Zn2SnSiO6 (Cm)

Zn2SnSiO6 was derived from ZnSnO3 (C2/m; itself made from Ga2O3 by substitution) by replacing 50% of the Sn by Si in an ordered pattern.

Method
Structure relaxed by PBE in our DFT code. Also run on that structure: the hybrid HSE06 (VASP) and r2SCAN (VASP).

Computing times, on virtual CPUs of a shared Intel Xeon (Granite Rapids) server
Method | k-points | One run
PBE (our DFT code) | 7×3×7 | 74 s on 1 CPU
r2SCAN (VASP) | 7×3×7 | not given
HSE06 (VASP) | 4×2×4 | not given
One run is the wall time to compute the 10-atom cell from scratch, at fixed geometry with those k-points, plus any analysis of its bands, orbitals and charges, which differs between methods.

Properties
Band gap (eV): PBE gives 1.90, HSE06 gives 3.56, r2SCAN gives 2.42
Formation energy (eV/atom): PBE gives −1.687
Volume per atom (Å³): PBE gives 12.40
Bulk modulus (GPa): PBE gives 79
Harmonic-mean electron mass (m_e): PBE gives 0.290
Shear modulus (GPa): PBE gives 37

In PBE the gap is direct; the valence edge is mainly O p; the conduction edge is mainly Zn s and O s. r2SCAN in our DFT code has no result, as its relaxation didn't settle in 14 steps. The machine-learned potential MACE-MPA-0+D3(BJ) has no result, as it relaxes the crystal to another structure.

Stability
At 0 K, PBE finds no imaginary vibration at the zone centre. Its PBE energy of mixing from ZnSnO3 and ZnSiO3 in the C2/m structure is +69 meV/atom.

Structure
The crystal is monoclinic (Cm). Its primitive cell in POSCAR format:
Zn2SnSiO6
1.0
0 3.0357 0
-2.0875 0 7.7541
5.5144 -1.5179 -0.9157
O Zn Si Sn
6 2 1 1
Direct
0.5426 0.7454 0.0853
0.4385 0.2553 0.877
0.8032 0.3863 0.6064
0.1986 0.5846 0.3971
0.2063 0.1037 0.4126
0.816 0.9539 0.632
0.3718 0.557 0.7436
0.6225 0.4028 0.2449
0.8223 0.1816 0.6446
0.1782 0.8293 0.3564

Zn has 4 O at 1.88 to 2.08 Å; Si has 6 O at 1.74 to 1.92 Å; Sn has 6 O at 2.05 to 2.10 Å.